Computed properties of CaGa2S4 (I4/m)

This crystal was built from CaB2S4 (I4/m) by replacing B by Ga.

How was it computed?
Our DFT code relaxed the cell in r2SCAN, with our DFT code's soft PAW datasets, plane waves to 500 eV, Gaussian smearing of 0.1 eV. That geometry also served for the hybrid HSE06 (our DFT code). A copy was also relaxed with PBEsol (our DFT code) and the machine-learned potential PET-MAD-S 1.6.

Computing times, on virtual CPUs of a shared AMD EPYC server
Method | k-points | One run
r2SCAN (our DFT code) | 8×8×8 | 67 s on 1 CPU
r2SCAN (VASP) | 8×8×8 | not given
PBEsol (our DFT code) | 8×8×8 | 45 s on 1 CPU
mBEEF (VASP) | 8×8×8 | not given
TASK (GPAW) | 8×8×8 | not given
r2SCANh (VASP) | 3×3×3 | not given
HSE06 (our DFT code) | 8×8×8 | 81 s on 8 CPUs
PET-MAD-S 1.6 | n/a | under 1 s on 1 CPU
One run is the wall time to compute the 7-atom cell from scratch, at fixed geometry with those k-points, plus any analysis of its bands, orbitals and charges, which differs between methods. Semilocal runs correct the energies, forces and stresses of r2SCANh (VASP) for a coarse k-mesh, and a single run's time leaves them out.

A machine-learned potential finds that this structure, once disturbed, distorts and gains at least 61 meV per atom. The formation energy's elemental references include the S8 molecule.

Where are the atoms?
The crystal is tetragonal, I4/m (No. 87), with a = 7.482 Å, c = 6.024 Å. Its sites are Ga 4d (0, 1/2, 1/4); S 8h (0.165, 0.338, 0); Ca 2a (0, 0, 0). Ca has 4 S at 2.82 Å; Ga has 4 S at 2.29 Å.

What is known of its stability?
At 0 K, PBEsol finds it unstable, with imaginary vibration at the zone centre (down to 83i cm⁻¹).

What does the calculation predict?
Property | Method and value
Band gap (eV) | r2SCAN gives 3.40, HSE06 gives 4.09, PBEsol gives 2.86
Formation energy (eV/atom) | r2SCAN gives −1.249, PBEsol gives −1.077, PET-MAD-S 1.6 gives −1.258
Volume per atom (Å³) | r2SCAN gives 24.09, PBEsol gives 22.99, PET-MAD-S 1.6 gives 23.76
Bulk modulus (GPa) | PBEsol gives 23, PET-MAD-S 1.6 gives 29
Harmonic-mean electron mass (m_e) | r2SCAN gives 0.617, PBEsol gives 0.564
Shear modulus (GPa) | PBEsol gives 15, PET-MAD-S 1.6 gives 20

In r2SCAN the gap is indirect; the valence edge is mainly S p; the conduction edge is mainly Ga s and S p.